Relaxed structures: BeTe

In BeTe, a fraction x of the Te atoms was replaced by O. Every composition used one cell of 8 atoms with 4 of these sites, and the atoms and the lattice relaxed.

BeTe (F-43m), relaxed in SCAN+rVV10 (VASP):
{"group": "F-43m", "cell": {"a": 5.631}, "sites": [["Be", "4a", 0, 0, 0], ["Te", "4d", 0.25, 0.25, 0.75]]}

Be4Te3O (P-43m), relaxed in PBEsol (VASP):
{"group": "P-43m", "cell": {"a": 5.176}, "sites": [["Be", "4e", 0.1989, 0.1989, 0.1989], ["O", "1a", 0, 0, 0], ["Te", "3c", 0, 0.5, 0.5]]}

Be4Te3O (P-43m), relaxed in SCAN+rVV10 (VASP):
{"group": "P-43m", "cell": {"a": 5.191}, "sites": [["Be", "4e", 0.1996, 0.1996, 0.1996], ["O", "1a", 0, 0, 0], ["Te", "3c", 0, 0.5, 0.5]]}

Be2TeO (P-4m2), relaxed in r2SCAN (VASP):
{"group": "P-4m2", "cell": {"a": 3.433, "c": 4.62}, "sites": [["Be", "2g", 0, 0.5, 0.3502], ["O", "1d", 0, 0, 0.5], ["Te", "1b", 0.5, 0.5, 0]]}

Be2TeO (P-4m2), relaxed in PBEsol (VASP):
{"group": "P-4m2", "cell": {"a": 3.406, "c": 4.572}, "sites": [["Be", "2g", 0, 0.5, 0.3587], ["O", "1d", 0, 0, 0.5], ["Te", "1b", 0.5, 0.5, 0]]}

Be2TeO (P-4m2), relaxed in SCAN+rVV10 (VASP):
{"group": "P-4m2", "cell": {"a": 3.412, "c": 4.604}, "sites": [["Be", "2g", 0, 0.5, 0.3522], ["O", "1d", 0, 0, 0.5], ["Te", "1b", 0.5, 0.5, 0]]}

Be4TeO3 (P-43m), unstable to distortion according to a learned potential, relaxed in PBEsol (VASP):
{"group": "P-43m", "cell": {"a": 4.348}, "sites": [["Be", "4e", 0.2107, 0.2107, 0.7893], ["O", "3d", 0, 0, 0.5], ["Te", "1b", 0.5, 0.5, 0.5]]}

Be4TeO3 (P-43m), unstable to distortion according to a learned potential, relaxed in SCAN+rVV10 (VASP):
{"group": "P-43m", "cell": {"a": 4.354}, "sites": [["Be", "4e", 0.213, 0.213, 0.787], ["O", "3d", 0, 0, 0.5], ["Te", "1b", 0.5, 0.5, 0.5]]}

BeO (F-43m), relaxed in SCAN+rVV10 (VASP):
{"group": "F-43m", "cell": {"a": 3.788}, "sites": [["Be", "4a", 0, 0, 0], ["O", "4d", 0.25, 0.25, 0.75]]}
